Relaxed structures: IrCuAl3

Biaxial strain was applied to IrCuAl3 in the (10-10) plane. Positive strain is tensile. Indices refer to the conventional cell of the ordered crystal (P3m1). The atoms and the rest of the lattice relaxed, so that the only stress is the imposed one.

IrCuAl3 (P3m1), -1.2% biaxial strain in the (10-10) plane, relaxed in PBE (GPAW):
{"group": "Cm", "cell": {"a": 7.371, "b": 4.169, "c": 5.017, "beta": 90.04}, "sites": [["Al", "2a", 0.001, 0, 0.0417], ["Al", "2a", 0.1653, 0.5, 0.348], ["Al", "2a", 0.3346, 0, 0.6342], ["Cu", "2a", 0.1663, 0.5, 0.8393], ["Ir", "2a", 0.3328, 0, 0.1368]]}

IrCuAl3 (P3m1), -2.4% biaxial strain in the (10-10) plane, relaxed in PBE (GPAW):
{"group": "Cm", "cell": {"a": 7.439, "b": 4.118, "c": 4.956, "beta": 90.08}, "sites": [["Al", "2a", 0.002, 0, 0.0403], ["Al", "2a", 0.1637, 0.5, 0.3488], ["Al", "2a", 0.3361, 0, 0.6341], ["Cu", "2a", 0.1659, 0.5, 0.8401], ["Ir", "2a", 0.3323, 0, 0.1367]]}

IrCuAl3 (P3m1), -3.6% biaxial strain in the (10-10) plane, relaxed in PBE (GPAW):
{"group": "Cm", "cell": {"a": 7.518, "b": 4.068, "c": 4.895, "beta": 90.11}, "sites": [["Al", "2a", 0.0032, 0, 0.039], ["Al", "2a", 0.1619, 0.5, 0.3496], ["Al", "2a", 0.3379, 0, 0.634], ["Cu", "2a", 0.1654, 0.5, 0.8407], ["Ir", "2a", 0.3316, 0, 0.1366]]}

IrCuAl3 (P3m1), -3.6% biaxial strain in the (10-10) plane, other dimensions held, relaxed in PBE (GPAW):
{"group": "Cm", "cell": {"a": 7.309, "b": 4.068, "c": 4.895, "beta": 90.0}, "sites": [["Al", "2a", 0.0018, 0, 0.9661], ["Al", "2a", 0.1635, 0.5, 0.6488], ["Al", "2a", 0.336, 0, 0.3647], ["Cu", "2a", 0.1662, 0.5, 0.159], ["Ir", "2a", 0.3324, 0, 0.8614]]}
